Relaxed structures: ZrVS3Se

A uniaxial stress strained ZrVS3Se along [010]. Positive strain is tensile. Indices refer to the conventional cell of the ordered crystal (Pm). The atoms and the rest of the lattice relaxed, so that the only stress is the imposed one.

ZrVS3Se (Pm), spin-polarized, relaxed in rVV10:
{"group": "Pm", "cell": {"a": 5.874, "b": 3.527, "c": 6.144, "beta": 90.03}, "sites": [["S", "1a", 0.2378, 0, 0.3552], ["S", "1a", 0.7627, 0, 0.6551], ["S", "1b", 0.2623, 0.5, 0.8183], ["Se", "1b", 0.7224, 0.5, 0.1833], ["V", "1b", 0.9967, 0.5, 0.496], ["Zr", "1a", 0.0181, 0, 0.9922]]}

ZrVS3Se (Pm), -1.5% uniaxial strain along [010], spin-polarized, relaxed in rVV10:
{"group": "Pm", "cell": {"a": 5.896, "b": 3.474, "c": 6.162, "beta": 90.33}, "sites": [["S", "1a", 0.2384, 0, 0.3548], ["S", "1a", 0.7624, 0, 0.6544], ["S", "1b", 0.2629, 0.5, 0.8178], ["Se", "1b", 0.7215, 0.5, 0.1829], ["V", "1b", 0.9975, 0.5, 0.4972], ["Zr", "1a", 0.0173, 0, 0.9929]]}

ZrVS3Se (Pm), -0.75% uniaxial strain along [010], spin-polarized, relaxed in rVV10:
{"group": "Pm", "cell": {"a": 5.886, "b": 3.501, "c": 6.152, "beta": 90.16}, "sites": [["S", "1a", 0.2381, 0, 0.3548], ["S", "1a", 0.7626, 0, 0.6547], ["S", "1b", 0.2625, 0.5, 0.8179], ["Se", "1b", 0.722, 0.5, 0.1831], ["V", "1b", 0.9974, 0.5, 0.4969], ["Zr", "1a", 0.0174, 0, 0.9926]]}

ZrVS3Se (Pm), +0.75% uniaxial strain along [010], spin-polarized, relaxed in rVV10:
{"group": "Pm", "cell": {"a": 5.861, "b": 3.554, "c": 6.133, "beta": 90.08}, "sites": [["S", "1a", 0.2375, 0, 0.6445], ["S", "1a", 0.7628, 0, 0.3448], ["S", "1b", 0.2621, 0.5, 0.1814], ["Se", "1b", 0.7227, 0.5, 0.8165], ["V", "1b", 0.9965, 0.5, 0.5045], ["Zr", "1a", 0.0184, 0, 0.0083]]}

ZrVS3Se (Pm), +1.5% uniaxial strain along [010], spin-polarized, relaxed in rVV10:
{"group": "Pm", "cell": {"a": 5.848, "b": 3.58, "c": 6.123, "beta": 90.23}, "sites": [["S", "1a", 0.237, 0, 0.6441], ["S", "1a", 0.7631, 0, 0.3443], ["S", "1b", 0.2619, 0.5, 0.1812], ["Se", "1b", 0.723, 0.5, 0.8161], ["V", "1b", 0.9959, 0.5, 0.5053], ["Zr", "1a", 0.019, 0, 0.0088]]}

ZrVS3Se (Pm), +1.5% uniaxial strain along [010], other dimensions held, spin-polarized, relaxed in rVV10:
{"group": "Pm", "cell": {"a": 5.874, "b": 3.58, "c": 6.143, "beta": 90.04}, "sites": [["S", "1a", 0.2356, 0, 0.3567], ["S", "1a", 0.7646, 0, 0.6551], ["S", "1b", 0.2608, 0.5, 0.8198], ["Se", "1b", 0.7242, 0.5, 0.1829], ["V", "1b", 0.9952, 0.5, 0.4942], ["Zr", "1a", 0.0196, 0, 0.9913]]}
